Magnetic moments of CsFeTa2O7 (Pmc21)

The starting structure is that of CsBiNb2O7 (Pmc21), with Bi replaced by Fe, and Nb replaced by Ta.

Method
VASP relaxed the atoms and the lattice in PBE+U, with PBE PAW potentials (O, Fe_pv, Cs_sv, Ta_pv), a 520 eV cutoff, Gaussian smearing of 0.05 eV, U = 5.3 eV on Fe d and 2×5×4 k-points along the computed cell's own vectors. r2SCAN was run once at that geometry, with no U, from the same starting spins. The spins are collinear and spin–orbit coupling is left out, so no moment has an orbital part. An atom's moment is the part within a sphere round it, so the atoms' moments needn't add up to the cell's. In a test, such moments on V to Ni lay typically 0.2 to 0.4 μB from measured ordered moments. In a test, a search of spin orders like the one below ended with antiparallel spins for three in four known antiferromagnets, and with parallel ones for seven in eight ferromagnets.

Computing times, on virtual CPUs of a shared server
Method | k-points | Work | Runs | Total CPU time
PBE+U (VASP) | 2×5×4 | 1 cell of 22 atoms, relaxed | 6 | 1.7 h
r2SCAN (VASP) | 2×5×4 | 1 cell of 22 atoms, fixed geometry | 1 | 47 min
A total includes any relaxation, mostly from another method's geometry, and further runs for band edges, spin states, other properties or references, whose cells and meshes can differ.

The PBE+U formation energy is against the pure elements, each relaxed by the same method but with no U on Fe. It includes the fitted corrections of Wang et al. (2021) that the Materials Project uses: −0.687 eV for each O and −2.256 eV for each Fe. In a test on known compounds, such values lay typically 0.05 eV per atom from measured enthalpies, and over 0.18 in one case of ten. It doesn't show whether the crystal is stable against other compounds.

Structure
The crystal is orthorhombic (Pmc21). Its 22-atom cell in extended XYZ format, in Å:
22
Lattice="11.3549 0 0 0 5.1797 0 0 0 5.3639" pbc="T T T"
O 9.214 2.13 0.528
O 10.008 4.835 5.122
O 3.905 4.213 1.244
O 1.347 4.835 5.122
O 1.347 0.345 2.44
O 0 3.179 1.811
O 7.45 0.967 3.926
O 9.214 3.05 3.21
O 0 2.001 4.493
O 2.141 3.05 3.21
O 7.45 4.213 1.244
O 3.905 0.967 3.926
O 2.141 2.13 0.528
O 10.008 0.345 2.44
Fe 0 1.368 1.081
Fe 0 3.811 3.763
Cs 5.677 1.366 1.236
Cs 5.677 3.814 3.918
Ta 9.208 1.295 4.068
Ta 2.147 3.885 1.386
Ta 9.208 3.885 1.386
Ta 2.147 1.295 4.068

Spin moments in μB, in the same order of atoms:
PBE+U: 0.05 −0.02 0.00 −0.02 0.02 0.05 0.00 −0.05 −0.05 −0.05 0.00 0.00 0.05 0.02 4.25 −4.25 0.00 0.00 0.00 0.00 0.00 0.00
r2SCAN: 0.06 −0.03 0.00 −0.03 0.03 0.06 0.00 −0.06 −0.06 −0.06 0.00 0.00 0.06 0.03 4.06 −4.06 0.00 0.00 0.00 0.00 0.00 0.00

Results
Property | Method and value
Net spin moment of the 22-atom cell | PBE+U gives 0.00 μB, r2SCAN gives 0.00 μB
Formation energy | PBE+U gives −2.763 eV/atom
Volume | PBE+U gives 14.34 Å³ per atom

In PBE+U the state given has antiparallel spins that cancel, and a gap at the computed k-points. Its spins started with sizes of 5 μB on Fe. The crystal was first relaxed from a start with parallel spins, and one other pattern of signs was then tried at that geometry. That lay 64 meV per atom of Fe below the first state, so it was relaxed in its turn and is the one given. The first had parallel spins, with a net moment of 10.00 μB for this cell. An order that wasn't tried may lie lower. The relaxation kept the symmetry of the atoms and their starting spins. Any distortions of under 0.02 Å were then averaged out.